Crystal record: Ta4As3P5 (P1)

This crystal was derived from TaAs2 (C2/m) by replacing 62.5% of the As by P in an ordered pattern.

r2SCAN: meta-GGA DFT (VASP), gave the structure
PBEsol: plane-wave DFT (VASP), relaxed for itself

Computing times, on virtual CPUs of a shared Intel Xeon server
Method | k-points | One run
r2SCAN (VASP) | 5×4×4 | 3.6 min on 2 CPUs
PBEsol (VASP) | 5×4×4 | 3.3 min on 1 CPU
LAK (VASP) | 5×4×4 | 7.3 min on 1 CPU
SCAN+rVV10 (VASP) | 5×4×4 | 3 min on 4 CPUs
HSE06 (VASP) | 3×2×2 | 12 min on 2 CPUs
M06-SX (VASP) | 3×2×2 | 13 min on 2 CPUs
One run is the wall time to compute the 12-atom cell from scratch, at fixed geometry with those k-points, plus any analysis of its bands, orbitals and charges, which differs between methods.

The formation energy's elemental references include orthorhombic P. The thermal expansion is from quasi-harmonic theory to first order, for the perfect crystal. Against 74 measured crystals, r2SCAN's mean coefficient was typically 10% off, and one time in ten 30% or more. PBEsol's was no worse, at 9% and 21%. The phonons were computed in supercells, with k-meshes of their own. The learned potential's expansion is only a rough guide: typically 10% off PBEsol's, and at times a third or more. The heat capacity is that of harmonic phonons and any free electrons at the static lattice, with the work of expansion. Against 65 measured crystals, the heat capacity in r2SCAN or PBEsol was typically 1.5% off, and one time in ten 5% or more.

data_Ta4As3P5
_symmetry_space_group_name_H-M 'P1'
_symmetry_Int_Tables_number 1
_cell_length_a 4.823
_cell_length_b 6.677
_cell_length_c 6.902
_cell_angle_alpha 103.97
_cell_angle_beta 91.31
_cell_angle_gamma 110.24
loop_
_atom_site_label
_atom_site_fract_x
_atom_site_fract_y
_atom_site_fract_z
As1 0.265 0.1967 0.5238
As2 0.2675 0.6985 0.526
P1 0.7627 0.8095 0.473
P2 0.7588 0.3073 0.4716
P3 0.2825 0.8457 0.1012
P4 0.285 0.3468 0.1018
P5 0.7055 0.1517 0.902
As3 0.6939 0.6475 0.8939
Ta1 0.8731 0.0197 0.1974
Ta2 0.8757 0.517 0.1989
Ta3 0.1211 0.9842 0.8064
Ta4 0.1092 0.4755 0.804

Method | Formation energy (eV/atom) | Volume per atom (Å³) | Mean linear thermal expansion coefficient at 300 K (10⁻⁶/K) | Heat capacity at constant pressure at 300 K (J/(K·mol of atoms))
r2SCAN | −0.651 | 16.75 | 5.85 | 22.4
PBEsol | −0.662 | 16.38 | 5.71 | 22.4

It has no band gap in r2SCAN.

At 0 K, r2SCAN finds no imaginary vibration at the zone centre. Its r2SCAN energy of mixing from TaAs2 and TaP2 in the C2/m structure is +16 meV/atom.